Crystal record: WTiO4 (Pnc2)

The starting structure is that of TiO2 (Pbcn), with 1/2 of the Ti replaced by W in one ordered arrangement.

Structure relaxed by PBEsol in the program Quantum ESPRESSO. Relaxed separately: the machine-learned potential PET-OMAD-S.

Computing times, on virtual CPUs of a shared server
Method | k-points | One run
PBEsol (Quantum ESPRESSO) | 7×8×6 | 2 min on 8 CPUs
r2SCAN (VASP) | 7×8×6 | not given
PET-OMAD-S | n/a | under 1 s on 1 CPU
One run is the wall time to compute the 12-atom cell from scratch, at fixed geometry with those k-points, plus any analysis of its bands, orbitals and charges, which differs between methods.

The density of states is a broadened average over interpolated bands, and can be 20% or more from the value at the Fermi level itself. The k-mesh alone can make changes of about 3% in the density of states, so its trend here is hardly resolved.

data_WTiO4
_symmetry_space_group_name_H-M 'Pnc2'
_symmetry_Int_Tables_number 30
_cell_length_a 4.94
_cell_length_b 4.618
_cell_length_c 5.624
_cell_angle_alpha 90
_cell_angle_beta 90
_cell_angle_gamma 90
loop_
_atom_site_label
_atom_site_fract_x
_atom_site_fract_y
_atom_site_fract_z
O1 0.6659 0.2334 0.1343
O2 0.1537 0.2591 0.3724
Ti1 0.5 0 0.8543
W1 0 0 0.1321

Property | PBEsol | PET-OMAD-S
Formation energy (eV/atom) | −2.462 | n/a
Volume per atom (Å³) | 10.69 | 10.72
Density of states within 0.4 eV of E_F (states/eV per atom) | 0.64 | n/a

It has no band gap in PBEsol, and the states at the Fermi level are mainly W d and Ti d.

At 0 K, PET-OMAD-S finds it unstable, with imaginary vibration at the zone centre (down to 110i cm⁻¹).